Relaxed structures: CdNiO2

In CdNiO2, every Cd atom was replaced by Zn or Hg. Each began in the structure of CdNiO2, and the atoms and the lattice relaxed within its symmetry.

ZnNiO2 (R-3m), spin-polarized, relaxed in PBEsol (VASP):
{"group": "R-3m", "cell": {"a": 2.984, "c": 14.515}, "sites": [["Ni", "3b", 0, 0, 0.5], ["O", "6c", 0, 0, 0.2478], ["Zn", "3a", 0, 0, 0]]}

ZnNiO2 (R-3m), held on the lattice of CdNiO2, spin-polarized, relaxed in PBEsol (VASP):
{"group": "R-3m", "cell": {"a": 3.121, "c": 15.412}, "sites": [["Ni", "3b", 0, 0, 0.5], ["O", "6c", 0, 0, 0.2477], ["Zn", "3a", 0, 0, 0]]}
